Relaxed structures: Hg2ZnTe3

In Hg2ZnTe3, a fraction x of the Zn atoms was replaced by Cd. Every composition used one cell of 12 atoms with 2 of these sites, and the atoms and the lattice relaxed.

Hg4ZnCdTe6 (C2), relaxed in PBE (GPAW) (doubtful):
{"group": "C2", "cell": {"a": 21.681, "b": 4.865, "c": 7.721, "beta": 106.92}, "sites": [["Cd", "2a", 0, 0.8533, 0], ["Hg", "4c", 0.165, 0.4193, 0.333], ["Hg", "4c", 0.1657, 0.9066, 0.8213], ["Te", "4c", 0.0757, 0.033, 0.3478], ["Te", "4c", 0.0759, 0.5121, 0.8229], ["Te", "4c", 0.2483, 0.7775, 0.2461], ["Zn", "2b", 0, 0.3495, 0.5]]}

Hg2CdTe3 (C2), relaxed in PBE (GPAW) (doubtful):
{"group": "C2", "cell": {"a": 7.909, "b": 4.833, "c": 10.49, "beta": 93.78}, "sites": [["Cd", "2b", 0, 0.61, 0.5], ["Hg", "4c", 0.1631, 0.164, 0.1664], ["Te", "2a", 0, 0.5273, 0], ["Te", "4c", 0.2386, 0.2673, 0.6588]]}
